CoNiAl2 (Pmma)

The starting structure is that of NiAl (Pm-3m), with 1/2 of the Ni replaced by Co in one ordered arrangement.

How was it computed?
VASP relaxed the cell in PBEsol, with PBE PAW potentials (Al, Co, Ni), a 450 eV cutoff, Gaussian smearing of 0.1 eV. A copy was also relaxed with the machine-learned potential PET-OMat-S.

Computing times, on virtual CPUs of a shared server
Method | k-points | One run
PBEsol (VASP) | 9×13×5 | 1.8 min on 1 CPU
r2SCAN (VASP) | 9×13×5 | 4.8 min on 2 CPUs
PET-OMat-S | n/a | under 1 s on 1 CPU
One run is the wall time to compute the 8-atom cell from scratch, at fixed geometry with those k-points, plus any analysis of its bands, orbitals and charges, which differs between methods.

The density of states is a broadened average over interpolated bands, and can be 20% or more from the value at the Fermi level itself. The properties listed below are for a state with no moment on Co or Ni.

What does the calculation predict?
Formation energy (eV/atom): PBEsol gives −0.643, PET-OMat-S gives −0.618
Volume per atom (Å³): PBEsol gives 11.51, PET-OMat-S gives 11.83
Bulk modulus (GPa): PET-OMat-S gives 165
Density of states at E_F (states/eV per atom): PBEsol gives 0.56

It has no band gap in PBEsol, and the states at the Fermi level are mainly Co d and Ni d.

What has been measured?
A sample of this composition has been made, with a cell that fits Pm-3m (Muralikrishna et al., 2020).

What is known of its stability?
At 0 K, PET-OMat-S finds no imaginary vibration in a supercell of 64 atoms.

Where are the atoms?
The crystal is orthorhombic (Pmma). Its primitive cell in fractional coordinates:
a, b, c = 4.046, 2.806, 8.109 Å; α, β, γ = 90°, 90°, 90°
Al 0.25 0.5 0.6268
Al 0.75 0.5 0.8779
Al 0.25 0.5 0.1221
Al 0.75 0.5 0.3732
Co 0.25 0 0.8749
Co 0.75 0 0.1251
Ni 0.25 0 0.3726
Ni 0.75 0 0.6274